Relaxed structures: Ti4O5

The amount of Ta in Ti4O5 was varied, by putting it in place of one Ti atom in cells of 36 and 9 atoms. In each cell the atoms and the lattice relaxed.

Ti4O5 (I4/m), relaxed in AM05 (Quantum ESPRESSO):
{"group": "I4/m", "cell": {"a": 6.55, "c": 4.128}, "sites": [["O", "2a", 0, 0, 0], ["O", "8h", 0.0918, 0.6925, 0.5], ["Ti", "8h", 0.1071, 0.7154, 0]]}

Ti4O5 (I4/m), relaxed in LAK (VASP):
{"group": "I4/m", "cell": {"a": 6.693, "c": 4.189}, "sites": [["O", "2a", 0, 0, 0], ["O", "8h", 0.0906, 0.6875, 0.5], ["Ti", "8h", 0.1095, 0.7172, 0]]}

Ta substituting for Ti in Ti4O5 (I4/m), 6.25% Ta, relaxed in r2SCAN (our DFT code):
36
Lattice="-6.5383 -0.0369 4.1054 0.0371 6.788 4.1054 -6.5383 -0.0369 -4.1054" pbc="T T T"
O -6.531 -0.036 -4.051
O -4.521 0.574 -2.053
O -7.222 2.156 -2.053
O -6.531 -0.036 -0.054
Ti -11.211 0.738 -0.003
Ti -4.673 0.775 0.003
O -9.125 1.163 -0.001
O -2.587 1.2 0.001
Ti -7.127 1.846 0.015
O -5.26 2.794 -0.001
O -7.814 3.878 0.02
Ti -5.927 4.84 0.016
O -4.623 0.473 2.053
Ti -2.735 1.401 2.053
Ti -9.199 1.478 2.053
O -7.179 2.132 2.053
Ti -11.612 2.546 2.053
Ti -5.083 2.511 2.053
O -9.779 3.387 2.053
O -3.256 3.351 2.053
Ti -7.89 4.145 2.053
Ta -1.41 4.243 2.053
O -5.801 4.566 2.053
Ti -10.429 5.274 2.053
Ti -3.764 5.32 2.053
O -8.526 6.122 2.053
Ti -7.127 1.846 4.091
O -5.26 2.794 4.106
O -7.814 3.878 4.086
Ti -5.927 4.84 4.09
O -10.451 5.514 4.112
O -3.913 5.551 4.098
Ti -8.348 5.936 4.123
Ti -1.81 5.973 4.087
O -5.841 4.586 6.158
O -8.445 6.309 6.158

Ta substituting for Ti in Ti4O5 (I4/m), 6.25% Ta, relaxed in PBEsol (our DFT code):
36
Lattice="-6.5033 -0.0145 4.1074 0.0143 6.6709 4.1074 -6.5033 -0.0145 -4.1074" pbc="T T T"
O -4.537 0.561 -2.054
O -7.172 2.105 -2.054
Ti -11.153 0.751 -0.002
Ti -4.65 0.765 0.002
O -9.091 1.199 0.006
O -2.587 1.213 -0.006
Ti -7.1 1.856 0.015
O -5.21 2.761 -0.001
O -7.808 3.851 0.023
Ti -5.892 4.752 0.011
O -6.484 6.649 0.027
O -4.597 0.526 2.054
Ti -9.155 1.449 2.054
Ti -2.673 1.36 2.054
O -7.16 2.105 2.054
Ti -11.575 2.535 2.054
Ti -5.103 2.518 2.054
O -9.749 3.346 2.054
O -3.261 3.299 2.054
Ti -7.884 4.102 2.054
Ta -1.397 4.145 2.054
O -5.805 4.534 2.054
Ti -10.356 5.25 2.054
Ti -3.798 5.258 2.054
O -8.433 6.076 2.054
Ti -7.1 1.856 4.092
O -5.21 2.761 4.108
O -7.808 3.851 4.084
Ti -5.892 4.752 4.096
O -10.41 5.429 4.11
O -3.907 5.444 4.104
Ti -8.344 5.877 4.119
Ti -1.841 5.892 4.095
O -6.484 6.649 4.081
O -5.81 4.551 6.161
O -8.408 6.193 6.161

Ta substituting for Ti in Ti4O5 (I4/m), 6.25% Ta, relaxed in HSE06 (our DFT code):
36
Lattice="-6.5586 -0.0373 4.08 0.0378 6.7615 4.08 -6.5586 -0.0373 -4.08" pbc="T T T"
O -6.529 0.025 -4.005
O -4.481 0.605 -2.04
O -7.268 2.139 -2.04
O -6.529 0.025 -0.075
Ti -11.182 0.731 -0.035
Ti -4.623 0.769 0.035
O -9.166 1.157 -0.006
O -2.607 1.195 0.006
Ti -7.247 1.836 0.046
O -5.351 2.723 -0.027
O -7.848 3.849 0.019
Ti -5.988 4.851 0.025
O -4.691 0.412 2.04
Ti -2.818 1.388 2.04
Ti -9.191 1.493 2.04
O -7.164 2.118 2.04
Ti -5.065 2.461 2.04
Ti -11.569 2.582 2.04
O -3.271 3.335 2.04
O -9.748 3.398 2.04
Ti -7.82 4.166 2.04
Ta -1.418 4.23 2.04
O -5.783 4.535 2.04
Ti -10.52 5.215 2.04
Ti -3.734 5.301 2.04
O -8.606 6.068 2.04
Ti -7.247 1.836 4.034
O -5.351 2.723 4.107
O -7.848 3.849 4.061
Ti -5.988 4.851 4.055
O -10.475 5.48 4.086
O -3.916 5.517 4.074
Ti -8.328 5.914 4.081
Ti -1.77 5.951 4.079
O -5.877 4.568 6.12
O -8.447 6.306 6.12

Ta substituting for Ti in Ti4O5 (I4/m), 25% Ta, relaxed in r2SCAN (our DFT code):
9
Lattice="0 0 4.1057 3.2947 3.5342 2.0528 -3.233 3.4723 -2.0528" pbc="T T T"
Ti -0.5 1.932 0
O -1.259 3.992 0
O 0.061 6.987 0
O -0.692 2.304 2.053
Ti 1.45 2.661 2.053
Ta -1.379 4.367 2.053
O 0.767 4.739 2.053
O 1.289 3.012 4.106
Ti 0.572 5.039 4.106

Ta substituting for Ti in Ti4O5 (I4/m), 25% Ta, relaxed in PBEsol (our DFT code):
9
Lattice="0 0 4.1079 3.2663 3.457 2.0539 -3.2388 3.4278 -2.0539" pbc="T T T"
Ti -0.522 1.92 0
O -1.299 3.94 0
O 0.021 6.868 0
O -0.697 2.249 2.054
Ti 1.419 2.614 2.054
Ta -1.385 4.29 2.054
O 0.741 4.664 2.054
O 1.295 2.95 4.108
Ti 0.562 4.93 4.108

Ta substituting for Ti in Ti4O5 (I4/m), 25% Ta, relaxed in AM05 (Quantum ESPRESSO):
9
Lattice="0 0 4.1118 3.272 3.4612 2.0559 -3.2401 3.428 -2.0559" pbc="T T T"
Ti -0.515 1.922 0
O -1.302 3.94 0
O 0.024 6.873 0
O -0.697 2.245 2.056
Ti 1.422 2.615 2.056
Ta -1.381 4.292 2.056
O 0.748 4.671 2.056
O 1.301 2.955 4.112
Ti 0.559 4.932 4.112

Ta substituting for Ti in Ti4O5 (I4/m), 25% Ta, relaxed in LAK (VASP):
9
Lattice="0 0 4.1295 3.3452 3.6256 2.0648 -3.2632 3.544 -2.0648" pbc="T T T"
Ti -0.485 1.963 0
O -1.236 4.062 0
O -0.706 2.368 2.065
Ti 1.479 2.73 2.065
Ta -1.396 4.468 2.065
O 0.795 4.841 2.065
O 1.294 3.097 4.13
Ti 0.578 5.171 4.13
O 0.087 7.146 4.13

Ta substituting for Ti in Ti4O5 (I4/m), 25% Ta, relaxed in HSE06 (our DFT code):
9
Lattice="0 0 4.0654 3.3504 3.6627 2.0327 -3.1597 3.4793 -2.0327" pbc="T T T"
Ti -0.439 1.949 0
O -1.179 4.076 0
O -0.629 2.326 2.033
Ti 1.555 2.748 2.033
Ta -1.313 4.413 2.033
O 0.844 4.865 2.033
O 1.3 3.053 4.065
Ti 0.614 5.16 4.065
O 0.199 7.119 4.065
